Relaxed structures: SrCd2PSb

One point defect at a time was put into SrCd2PSb: P vacancy; Sr vacancy; Sb-on-Cd antisite (4-fold site). The perfect cell has 30 atoms. Its lattice was held, and the atoms relaxed.

A neutral P vacancy in SrCd2PSb (P3m1), 30-atom cell, relaxed in PBEsol (VASP):
{"group": "P31m", "cell": {"a": 7.811, "c": 14.965}, "sites": [["Cd", "1a", 0, 0, 0.1938], ["Cd", "1a", 0, 0, 0.7535], ["Cd", "2b", "1/3", "2/3", 0.1879], ["Cd", "2b", "1/3", "2/3", 0.6828], ["Cd", "3c", 0, 0.3312, 0.3199], ["Cd", "3c", 0, 0.3452, 0.8206], ["P", "1a", 0, 0, 0.374], ["P", "2b", "1/3", "2/3", 0.3698], ["P", "2b", "1/3", "2/3", 0.8681], ["Sb", "3c", 0, 0.3047, 0.6286], ["Sb", "3c", 0, 0.3294, 0.1193], ["Sr", "3c", 0, 0.657, 0.9847], ["Sr", "3c", 0, 0.659, 0.4895]]}

A neutral Sr vacancy in SrCd2PSb (P3m1), 30-atom cell, relaxed in PBEsol (VASP):
{"group": "P31m", "cell": {"a": 7.811, "c": 14.965}, "sites": [["Cd", "3c", 0, 0.3413, 0.6974], ["Cd", "3c", 0, 0.351, 0.191], ["Cd", "3c", 0, 0.6697, 0.317], ["Cd", "3c", 0, 0.6797, 0.8318], ["P", "3c", 0, 0.3343, 0.373], ["P", "3c", 0, 0.3416, 0.873], ["Sb", "3c", 0, 0.6726, 0.6242], ["Sb", "3c", 0, 0.6864, 0.1194], ["Sr", "1a", 0, 0, 0.4838], ["Sr", "2b", "1/3", "2/3", 0.4872], ["Sr", "2b", "1/3", "2/3", 0.9864]]}

A neutral Sb-on-Cd antisite (4-fold site) in SrCd2PSb (P3m1), 30-atom cell, relaxed in PBEsol (VASP):
{"group": "P31m", "cell": {"a": 7.811, "c": 14.965}, "sites": [["Cd", "1a", 0, 0, 0.1888], ["Cd", "2b", "1/3", "2/3", 0.1923], ["Cd", "2b", "1/3", "2/3", 0.7024], ["Cd", "3c", 0, 0.3274, 0.828], ["Cd", "3c", 0, 0.337, 0.3198], ["P", "1a", 0, 0, 0.3682], ["P", "1a", 0, 0, 0.8859], ["P", "2b", "1/3", "2/3", 0.3733], ["P", "2b", "1/3", "2/3", 0.8771], ["Sb", "1a", 0, 0, 0.6748], ["Sb", "3c", 0, 0.3347, 0.1234], ["Sb", "3c", 0, 0.3528, 0.6202], ["Sr", "3c", 0, 0.6677, 0.9919], ["Sr", "3c", 0, 0.6757, 0.4807]]}
